Relaxed structures: LiTiPO5

In LiTiPO5, every Ti atom was replaced by Ge or Mo. Each began in the structure of LiTiPO5, and the atoms and the lattice relaxed within its symmetry.

LiMoPO5 (Pnma), spin-polarized, relaxed in LDA:
{"group": "Pnma", "cell": {"a": 7.289, "b": 6.506, "c": 7.259}, "sites": [["Li", "4a", 0, 0, 0], ["Mo", "4c", 0.1409, 0.25, 0.7321], ["O", "4c", 0.0444, 0.25, 0.4782], ["O", "4c", 0.1059, 0.75, 0.1788], ["O", "4c", 0.1962, 0.25, 0.0156], ["O", "8d", 0.1319, 0.5616, 0.7646], ["P", "4c", 0.1305, 0.75, 0.638]]}

LiGePO5 (Pnma), held on the lattice of LiTiPO5, relaxed in LDA:
{"group": "Pnma", "cell": {"a": 7.257, "b": 6.338, "c": 7.143}, "sites": [["Ge", "4c", 0.1501, 0.25, 0.7271], ["Li", "4a", 0, 0, 0], ["O", "4c", 0.0567, 0.25, 0.4871], ["O", "4c", 0.1048, 0.75, 0.1602], ["O", "4c", 0.2014, 0.25, 0.9942], ["O", "8d", 0.1325, 0.5552, 0.7508], ["P", "4c", 0.1255, 0.75, 0.6222]]}
